Relaxed structures: Mo3Ru2Ni

Films of Mo3Ru2Ni with (11-20) faces were cut to different thicknesses. Each has the bulk's composition, and bare surfaces. The in-plane lattice was held at the bulk's, and all atoms relaxed.

Mo3Ru2Ni (P-6m2), relaxed in r2SCAN+rVV10:
{"group": "P-6m2", "cell": {"a": 2.727, "c": 13.034}, "sites": [["Mo", "1d", "1/3", "2/3", 0.5], ["Mo", "2h", "1/3", "2/3", 0.1601], ["Ni", "1e", "2/3", "1/3", 0], ["Ru", "2i", "2/3", "1/3", 0.3289]]}

The (11-20) surface of Mo3Ru2Ni (P-6m2), 4.1 Å film, relaxed in r2SCAN:
18
Lattice="13.0696 0 0 0 4.7348 0 0 0 15.7209" pbc="T T F"
Mo 6.535 0.643 6.615
Mo 2.179 0.691 6.646
Mo 10.89 0.691 6.646
Ru 4.346 3.951 6.593
Ru 8.724 3.951 6.593
Ni 0 4.176 6.724
Ru 4.377 1.478 7.86
Ru 8.692 1.478 7.86
Ni 0 1.759 7.86
Mo 6.535 3.187 7.86
Mo 2.138 3.252 7.86
Mo 10.931 3.252 7.86
Ni 0 4.176 8.997
Mo 6.535 0.643 9.106
Mo 2.179 0.691 9.075
Mo 10.89 0.691 9.075
Ru 4.346 3.951 9.128
Ru 8.724 3.951 9.128

The (11-20) surface of Mo3Ru2Ni (P-6m2), 4.1 Å film, relaxed in PBEsol:
18
Lattice="12.9978 0 0 0 4.7121 0 0 0 15.7209" pbc="T T F"
Mo 2.174 0.699 6.644
Mo 6.499 0.65 6.605
Mo 10.824 0.699 6.644
Ru 4.327 3.941 6.597
Ru 8.671 3.941 6.597
Ni 0 4.12 6.722
Ru 4.352 1.485 7.86
Ru 8.646 1.485 7.86
Ni 0 1.711 7.86
Mo 2.126 3.229 7.86
Mo 6.499 3.17 7.86
Mo 10.872 3.229 7.86
Ni 0 4.12 8.998
Mo 2.174 0.699 9.077
Mo 6.499 0.65 9.116
Mo 10.824 0.699 9.077
Ru 4.327 3.941 9.124
Ru 8.671 3.941 9.124

The (11-20) surface of Mo3Ru2Ni (P-6m2), 4.1 Å film, relaxed in r2SCAN+rVV10:
18
Lattice="13.0294 0 0 0 4.7237 0 0 0 15.7209" pbc="T T F"
Mo 6.515 0.647 6.609
Mo 2.173 0.695 6.643
Mo 10.856 0.695 6.643
Ru 4.334 3.943 6.593
Ru 8.696 3.943 6.593
Ni 0 4.153 6.724
Ru 4.362 1.478 7.86
Ru 8.667 1.478 7.86
Ni 0 1.74 7.86
Mo 2.13 3.243 7.86
Mo 6.515 3.181 7.86
Mo 10.899 3.243 7.86
Ni 0 4.153 8.997
Mo 6.515 0.647 9.112
Mo 2.173 0.695 9.078
Mo 10.856 0.695 9.078
Ru 4.334 3.943 9.128
Ru 8.696 3.943 9.128

The (11-20) surface of Mo3Ru2Ni (P-6m2), 5.4 Å film, relaxed in r2SCAN:
24
Lattice="13.0696 0 0 0 4.7348 0 0 0 17.0814" pbc="T T F"
Mo 6.535 0.656 6.569
Mo 2.176 0.712 6.737
Mo 10.894 0.712 6.737
Ru 4.348 3.964 6.661
Ru 8.722 3.964 6.661
Ni 0 4.183 7.011
Ni 0 1.773 7.708
Ru 4.425 1.524 7.781
Ru 8.645 1.524 7.781
Mo 2.162 3.12 7.826
Mo 10.908 3.12 7.826
Mo 6.535 3.158 7.807
Mo 2.162 0.752 9.256
Mo 6.535 0.791 9.274
Mo 10.908 0.752 9.256
Ru 4.425 3.891 9.301
Ru 8.645 3.891 9.301
Ni 0 4.14 9.373
Ni 0 1.816 10.07
Mo 2.176 3.079 10.344
Mo 10.894 3.079 10.344
Ru 4.348 1.596 10.42
Ru 8.722 1.596 10.42
Mo 6.535 3.024 10.512

The (11-20) surface of Mo3Ru2Ni (P-6m2), 5.4 Å film, relaxed in PBEsol:
24
Lattice="12.9978 0 0 0 4.7121 0 0 0 17.0814" pbc="T T F"
Mo 6.499 0.672 6.585
Ru 4.329 3.951 6.65
Ru 8.669 3.951 6.65
Mo 2.167 0.716 6.73
Mo 10.831 0.716 6.73
Ni 0 4.149 6.993
Ni 0 1.745 7.724
Ru 4.382 1.517 7.81
Ru 8.616 1.517 7.81
Mo 2.157 3.107 7.823
Mo 6.499 3.125 7.812
Mo 10.841 3.107 7.823
Mo 2.157 0.751 9.258
Mo 6.499 0.769 9.269
Mo 10.841 0.751 9.258
Ru 4.382 3.873 9.271
Ru 8.616 3.873 9.271
Ni 0 4.101 9.357
Ni 0 1.793 10.088
Ru 4.329 1.595 10.432
Ru 8.669 1.595 10.432
Mo 2.167 3.072 10.351
Mo 10.831 3.072 10.351
Mo 6.499 3.028 10.497

The (11-20) surface of Mo3Ru2Ni (P-6m2), 5.4 Å film, relaxed in r2SCAN+rVV10:
24
Lattice="13.0294 0 0 0 4.7237 0 0 0 17.0814" pbc="T T F"
Mo 6.515 0.664 6.571
Mo 2.171 0.716 6.725
Mo 10.858 0.716 6.725
Ru 4.334 3.952 6.651
Ru 8.696 3.952 6.651
Ni 0 4.17 7.006
Ni 0 1.762 7.714
Ru 4.403 1.515 7.793
Ru 8.627 1.515 7.793
Mo 2.156 3.117 7.827
Mo 6.515 3.145 7.809
Mo 10.874 3.117 7.827
Mo 2.156 0.755 9.254
Mo 6.515 0.783 9.272
Mo 10.874 0.755 9.254
Ru 4.403 3.877 9.288
Ru 8.627 3.877 9.288
Ni 0 4.124 9.367
Ni 0 1.809 10.076
Ru 4.334 1.59 10.431
Ru 8.696 1.59 10.431
Mo 2.171 3.078 10.357
Mo 10.858 3.078 10.357
Mo 6.515 3.025 10.51

The (11-20) surface of Mo3Ru2Ni (P-6m2), 6.8 Å film, relaxed in r2SCAN:
30
Lattice="13.0696 0 0 0 4.7348 0 0 0 18.4418" pbc="T T F"
Mo 6.535 0.789 6.583
Ru 4.418 3.942 6.587
Ru 8.651 3.942 6.587
Mo 2.198 0.713 6.759
Mo 10.871 0.713 6.759
Ni 0 1.978 7.185
Ni 0 4.365 7.198
Mo 6.535 3.14 7.759
Ru 4.348 1.489 7.855
Ru 8.722 1.489 7.855
Mo 2.255 3.186 7.873
Mo 10.815 3.186 7.873
Mo 6.535 0.674 9.221
Mo 1.398 0.803 9.221
Mo 11.671 0.803 9.221
Ni 0 3.17 9.221
Ru 4.433 3.854 9.221
Ru 8.636 3.854 9.221
Ru 4.348 1.489 10.587
Ru 8.722 1.489 10.587
Mo 2.255 3.186 10.569
Mo 10.815 3.186 10.569
Mo 6.535 3.14 10.683
Ni 0 4.365 11.244
Ni 0 1.978 11.257
Mo 2.198 0.713 11.683
Mo 10.871 0.713 11.683
Mo 6.535 0.789 11.858
Ru 4.418 3.942 11.855
Ru 8.651 3.942 11.855

The (11-20) surface of Mo3Ru2Ni (P-6m2), 6.8 Å film, relaxed in PBEsol:
30
Lattice="12.9978 0 0 0 4.7121 0 0 0 18.4418" pbc="T T F"
Mo 6.499 0.788 6.599
Ru 4.374 3.922 6.604
Ru 8.624 3.922 6.604
Mo 2.207 0.718 6.734
Mo 10.791 0.718 6.734
Ni 0 1.957 7.195
Ni 0 4.348 7.205
Mo 6.499 3.12 7.774
Ru 4.317 1.484 7.874
Ru 8.68 1.484 7.874
Mo 2.22 3.169 7.858
Mo 10.777 3.169 7.858
Mo 6.499 0.66 9.221
Mo 1.406 0.801 9.221
Mo 11.592 0.801 9.221
Ni 0 3.148 9.221
Ru 4.387 3.837 9.221
Ru 8.61 3.837 9.221
Ru 4.317 1.484 10.568
Ru 8.68 1.484 10.568
Mo 2.22 3.169 10.584
Mo 10.777 3.169 10.584
Mo 6.499 3.12 10.668
Ni 0 1.957 11.247
Ni 0 4.348 11.237
Mo 2.207 0.718 11.707
Mo 10.791 0.718 11.707
Mo 6.499 0.788 11.842
Ru 4.374 3.922 11.837
Ru 8.624 3.922 11.837

The (11-20) surface of Mo3Ru2Ni (P-6m2), 6.8 Å film, relaxed in r2SCAN+rVV10:
30
Lattice="13.0294 0 0 0 4.7237 0 0 0 18.4418" pbc="T T F"
Mo 6.515 0.791 6.588
Ru 4.399 3.925 6.59
Ru 8.63 3.925 6.59
Mo 2.2 0.717 6.742
Mo 10.83 0.717 6.742
Ni 0 1.972 7.193
Ni 0 4.359 7.2
Mo 6.515 3.127 7.766
Ru 4.327 1.482 7.865
Ru 8.703 1.482 7.865
Mo 2.237 3.182 7.864
Mo 10.792 3.182 7.864
Mo 6.515 0.664 9.221
Mo 1.402 0.805 9.221
Mo 11.628 0.805 9.221
Ni 0 3.166 9.221
Ru 4.408 3.845 9.221
Ru 8.621 3.845 9.221
Ru 4.327 1.482 10.576
Ru 8.703 1.482 10.576
Mo 2.237 3.182 10.578
Mo 10.792 3.182 10.578
Mo 6.515 3.127 10.676
Ni 0 1.972 11.249
Ni 0 4.359 11.242
Mo 2.2 0.717 11.7
Mo 10.83 0.717 11.7
Mo 6.515 0.791 11.854
Ru 4.399 3.925 11.852
Ru 8.63 3.925 11.852

The (11-20) surface of Mo3Ru2Ni (P-6m2), 8.2 Å film, relaxed in r2SCAN:
36
Lattice="13.0696 0 0 0 4.7348 0 0 0 19.8023" pbc="T T F"
Mo 6.535 0.712 6.605
Mo 2.248 0.761 6.584
Mo 10.821 0.761 6.584
Ru 4.313 3.946 6.578
Ru 8.756 3.946 6.578
Ni 0 4.414 7.194
Ru 4.345 1.472 7.846
Ru 8.724 1.472 7.846
Ni 0 1.924 7.804
Mo 2.154 3.185 7.769
Mo 6.535 3.164 7.756
Mo 10.915 3.185 7.769
Mo 2.091 0.718 9.155
Mo 6.535 0.68 9.23
Mo 10.979 0.718 9.155
Ru 4.303 3.868 9.204
Ru 8.767 3.868 9.204
Ni 0 3.818 9.457
Ni 0 1.45 10.345
Ru 4.303 1.5 10.598
Ru 8.767 1.5 10.598
Mo 6.535 3.047 10.572
Mo 2.091 3.086 10.648
Mo 10.979 3.086 10.648
Mo 2.154 0.818 12.034
Mo 6.535 0.796 12.046
Mo 10.915 0.818 12.034
Ru 4.345 3.84 11.956
Ru 8.724 3.84 11.956
Ni 0 4.291 11.999
Ni 0 2.047 12.608
Ru 4.313 1.579 13.225
Ru 8.756 1.579 13.225
Mo 2.248 3.128 13.219
Mo 6.535 3.08 13.197
Mo 10.821 3.128 13.219

The (11-20) surface of Mo3Ru2Ni (P-6m2), 8.2 Å film, relaxed in PBEsol:
36
Lattice="12.9978 0 0 0 4.7121 0 0 0 19.8023" pbc="T T F"
Mo 6.499 0.697 6.6
Mo 2.223 0.758 6.605
Mo 10.775 0.758 6.605
Ru 4.29 3.942 6.595
Ru 8.708 3.942 6.595
Ni 0 4.285 7.084
Ni 0 1.814 7.841
Mo 2.138 3.165 7.783
Mo 6.499 3.159 7.769
Mo 10.86 3.165 7.783
Ru 4.323 1.485 7.851
Ru 8.675 1.485 7.851
Mo 2.093 0.738 9.185
Mo 6.499 0.702 9.227
Mo 10.905 0.738 9.185
Ru 4.286 3.867 9.208
Ru 8.712 3.867 9.208
Ni 0 3.843 9.394
Ni 0 1.487 10.408
Ru 4.286 1.511 10.595
Ru 8.712 1.511 10.595
Mo 2.093 3.094 10.617
Mo 6.499 3.058 10.575
Mo 10.905 3.094 10.617
Mo 2.138 0.809 12.019
Mo 6.499 0.803 12.034
Mo 10.86 0.809 12.019
Ru 4.323 3.841 11.952
Ru 8.675 3.841 11.952
Ni 0 4.17 11.961
Ni 0 1.929 12.718
Ru 4.29 1.586 13.208
Ru 8.708 1.586 13.208
Mo 2.223 3.114 13.197
Mo 6.499 3.053 13.202
Mo 10.775 3.114 13.197

The (11-20) surface of Mo3Ru2Ni (P-6m2), 8.2 Å film, relaxed in r2SCAN+rVV10:
36
Lattice="13.0294 0 0 0 4.7237 0 0 0 19.8023" pbc="T T F"
Mo 6.515 0.719 6.603
Mo 2.241 0.768 6.584
Mo 10.788 0.768 6.584
Ru 4.302 3.935 6.58
Ru 8.727 3.935 6.58
Ni 0 4.389 7.182
Ni 0 1.904 7.812
Mo 2.146 3.176 7.773
Mo 6.515 3.159 7.76
Mo 10.883 3.176 7.773
Ru 4.332 1.47 7.852
Ru 8.698 1.47 7.852
Mo 2.083 0.717 9.159
Mo 6.515 0.682 9.231
Mo 10.947 0.717 9.159
Ru 4.29 3.859 9.206
Ru 8.739 3.859 9.206
Ni 0 3.812 9.447
Ni 0 1.45 10.355
Ru 4.29 1.497 10.597
Ru 8.739 1.497 10.597
Mo 6.515 3.043 10.572
Mo 2.083 3.079 10.644
Mo 10.947 3.079 10.644
Ru 4.332 3.832 11.95
Ru 8.698 3.832 11.95
Mo 2.146 0.814 12.029
Mo 6.515 0.797 12.042
Mo 10.883 0.814 12.029
Ni 0 4.266 11.99
Ni 0 2.027 12.621
Ru 4.302 1.573 13.223
Ru 8.727 1.573 13.223
Mo 2.241 3.129 13.219
Mo 6.515 3.081 13.199
Mo 10.788 3.129 13.219
